Relaxed structures: BaMgAgGe2

Films of BaMgAgGe2 with (100) faces were cut to different thicknesses. Each has the bulk's composition, and bare surfaces. The in-plane lattice was held at the bulk's, and all atoms relaxed.

The (100) surface of BaMgAgGe2 (I-4m2), 4.5 Å film, relaxed in r2SCAN:
10
Lattice="4.5853 0 0 0 11.2381 0 0 0 15.2611" pbc="T T F"
Mg 0 2.344 5.987
Ge 2.293 0.905 6.349
Ba 2.293 6.24 6.307
Ge 2.293 9.899 7.35
Ag 0 8.707 7.474
Ag 2.293 3.088 7.787
Ge 0 4.28 7.911
Ge 0 6.524 8.912
Ba 0 0.621 8.954
Mg 2.293 7.964 9.274

The (100) surface of BaMgAgGe2 (I-4m2), 4.5 Å film, relaxed in PBEsol:
10
Lattice="4.5241 0 0 0 11.1729 0 0 0 15.2611" pbc="T T F"
Mg 0 2.385 5.95
Ge 2.262 0.898 6.297
Ba 2.262 6.201 6.384
Ge 2.262 9.82 7.29
Ag 0 8.628 7.497
Ag 2.262 3.041 7.764
Ge 0 4.234 7.971
Ba 0 0.615 8.877
Ge 0 6.484 8.964
Mg 2.262 7.971 9.311

The (100) surface of BaMgAgGe2 (I-4m2), 6.8 Å film, relaxed in r2SCAN:
15
Lattice="4.5853 0 0 0 11.2381 0 0 0 17.5223" pbc="T T F"
Ge 2.293 9.984 6.333
Ge 2.293 1.194 6.421
Mg 0 2.532 6.42
Ba 2.293 5.702 6.554
Ag 0 8.666 6.736
Ba 0 0.086 8.761
Ag 2.293 2.78 8.761
Ge 0 4.235 8.761
Ge 0 6.852 8.761
Mg 2.293 8.557 8.761
Ag 0 8.666 10.786
Ba 2.293 5.702 10.968
Ge 2.293 1.194 11.102
Mg 0 2.532 11.102
Ge 2.293 9.984 11.189

The (100) surface of BaMgAgGe2 (I-4m2), 6.8 Å film, relaxed in PBEsol:
15
Lattice="4.5241 0 0 0 11.1729 0 0 0 17.5223" pbc="T T F"
Ge 2.262 9.901 6.321
Mg 0 2.558 6.445
Ge 2.262 1.174 6.462
Ba 2.262 5.685 6.574
Ag 0 8.599 6.767
Ba 0 0.087 8.761
Ag 2.262 2.763 8.761
Ge 0 4.213 8.761
Ge 0 6.803 8.761
Mg 2.262 8.512 8.761
Ag 0 8.599 10.755
Ba 2.262 5.685 10.948
Ge 2.262 1.174 11.06
Mg 0 2.558 11.077
Ge 2.262 9.901 11.201

The (100) surface of BaMgAgGe2 (I-4m2), 9.0 Å film, relaxed in r2SCAN:
20
Lattice="4.5853 0 0 0 11.2381 0 0 0 19.7834" pbc="T T F"
Mg 0 2.497 6.414
Ba 2.293 5.709 6.431
Ge 2.293 10.002 6.441
Ge 2.293 1.182 6.534
Ag 0 8.721 6.714
Ge 0 4.279 8.512
Ge 0 6.883 8.613
Ag 2.293 2.795 8.831
Mg 2.293 8.473 8.798
Ba 0 0.03 8.921
Ba 2.293 5.649 10.862
Mg 0 2.854 10.986
Ag 0 8.414 10.953
Ge 2.293 1.264 11.17
Ge 2.293 9.898 11.272
Ag 2.293 3.102 13.069
Ge 0 6.801 13.249
Ge 0 4.383 13.342
Ba 0 0.09 13.352
Mg 2.293 8.116 13.37

The (100) surface of BaMgAgGe2 (I-4m2), 9.0 Å film, relaxed in PBEsol:
20
Lattice="4.5241 0 0 0 11.1729 0 0 0 19.7834" pbc="T T F"
Mg 0 2.509 6.42
Ge 2.262 9.89 6.438
Ba 2.262 5.74 6.479
Ge 2.262 1.145 6.58
Ag 0 8.636 6.767
Ge 0 4.267 8.517
Ge 0 6.845 8.676
Ag 2.262 2.782 8.801
Mg 2.262 8.439 8.844
Ba 0 0.025 8.91
Mg 0 2.852 10.94
Ba 2.262 5.611 10.873
Ag 0 8.369 10.983
Ge 2.262 1.259 11.107
Ge 2.262 9.853 11.266
Ag 2.262 3.05 13.016
Ge 0 6.732 13.204
Ba 0 0.154 13.304
Ge 0 4.303 13.345
Mg 2.262 8.095 13.363
